Computed properties of CaNi2SiAs (I4mm)

CaNi2SiAs was built from CaPd2SiAs (I4mm) by replacing Pd by Ni.

Method
Structure relaxed by r2SCAN in our DFT code. Relaxed separately: the hybrid HSE06 (our DFT code).

Computing times, on virtual CPUs of a shared AMD EPYC server
Method | k-points | One run
r2SCAN (our DFT code) | 9×9×9 | 48 s on 1 CPU
r2SCAN+rVV10 (VASP) | 9×9×9 | not given
TM (VASP) | 9×9×9 | not given
HSE06 (our DFT code) | 7×7×7 | 85 s on 2 CPUs
PBEsol+DMFT (w2dynamics) | 12×12×12 | not given
One run is the wall time to compute the 5-atom cell from scratch, at fixed geometry with those k-points, plus any analysis of its bands, orbitals and charges, which differs between methods. DMFT's k-points and times are for primitive cells, which can have fewer atoms, and one run covers its bands and all the iterations of its loop.

The properties listed below are for a state with no moment on Ni. The plasma energy is the unscreened one, from the bands' slopes on the Fermi surface, which was sampled on a fine grid of its own, and not on the k-mesh. It is not the plasmon's energy, which is shifted by transitions between bands. Among metals that have been measured, Drude fits to optical data mostly come within 10% of such values for simple and noble metals. They are up to about 40% lower for transition metals and their compounds, and lower still for strongly correlated ones. The mean over directions is a root mean square. The resistivity is only the part that phonons cause in a perfect, ordered crystal, by the Boltzmann equation with harmonic phonons and no thermal expansion. In tests, half of 74 compounds measured 1.1 to 2 times r2SCAN's value, or 1.2 to 2.1 times PBEsol's, in part from their defects. A quarter measured more, carbides often several times as much, and a few about a third less than was computed. The mean over directions is the inverse of the mean conductivity, and is near a polycrystal's value. HSE06 tends to make a metal's bands too wide and its moments too large, so a GGA is often nearer to measurement.

Structure
The crystal is tetragonal (I4mm). Its primitive cell in JSON:
{"lattice_angstrom": [[-3.9937, 0.0, 0.0], [0.0, 3.9937, 0.0], [1.9969, -1.9969, -4.8852]], "species": ["Si", "Ca", "As", "Ni", "Ni"], "fractional": [[0.3658, 0.3658, 0.7316], [0.9994, 0.9994, 0.9989], [0.6234, 0.6234, 0.2467], [0.7534, 0.2534, 0.5069], [0.2534, 0.7534, 0.5069]]}

Properties
Property | r2SCAN | HSE06
Formation energy (eV/atom) | −0.718 | −0.696
Volume per atom (Å³) | 15.58 | 15.56
Resistivity from phonons at 300 K (mean over directions), in μΩ cm | 27.9 | n/a
Drude plasma energy (mean over directions), in eV | 4.37 | n/a

It has no band gap in r2SCAN. It has none in HSE06 either. Dynamical mean-field theory (PBEsol+DMFT in w2dynamics; U = 8.5 eV and J = 0.93 eV on Ni d; a static U of 2 eV on As p) describes the paramagnet at 600 K. Such results depend on U and J, and some true Mott insulators stay metals. The paramagnet is a Fermi liquid. It has a mass enhancement of 1.2 and no large unscreened d moment.

Stability
At 0 K, r2SCAN finds no imaginary vibration in a supercell of 320 atoms.